Trigonal WTi3Se2Te6 from first principles

This crystal was modelled from WMo3Se2Te6 (P3m1; itself made from MoTe2 by substitution) by replacing Mo by Ti.

Structure relaxed by rev-vdW-DF2 in the program VASP. Also run on that structure: LAK (VASP).

Computing times, on virtual CPUs of a shared server
Method | k-points | One run
rev-vdW-DF2 (VASP) | 11×11×1 | 5.4 min on 16 CPUs
LAK (VASP) | 11×11×1 | 37 min on 4 CPUs
One run is the wall time to compute the 12-atom cell from scratch, at fixed geometry with those k-points, plus any analysis of its bands, orbitals and charges, which differs between methods.

The density of states is a broadened average over interpolated bands, and can be 20% or more from the value at the Fermi level itself.

Trigonal, P3m1 (No. 156), with a = 3.609 Å, c = 26.907 Å
Se 1c (2/3, 1/3, 0.6826), 1c (2/3, 1/3, 0.5655)
Ti 1c (2/3, 1/3, 0.8668), 1b (1/3, 2/3, 0.6243), 1b (1/3, 2/3, 0.1258)
Te 1b (1/3, 2/3, 0.9345), 1b (1/3, 2/3, 0.7993), 1c (2/3, 1/3, 0.1933), 1b (1/3, 2/3, 0.4498), 1b (1/3, 2/3, 0.3166), 1c (2/3, 1/3, 0.0583)
W 1c (2/3, 1/3, 0.3832)

Property | Method and value
Formation energy (eV/atom) | rev-vdW-DF2 gives −0.555
Volume per atom (Å³) | rev-vdW-DF2 gives 25.29
Density of states within 0.4 eV of E_F (states/eV per atom) | rev-vdW-DF2 gives 0.62, LAK gives 0.46

It has no band gap in rev-vdW-DF2, and the states at the Fermi level are mainly Ti d and Te p.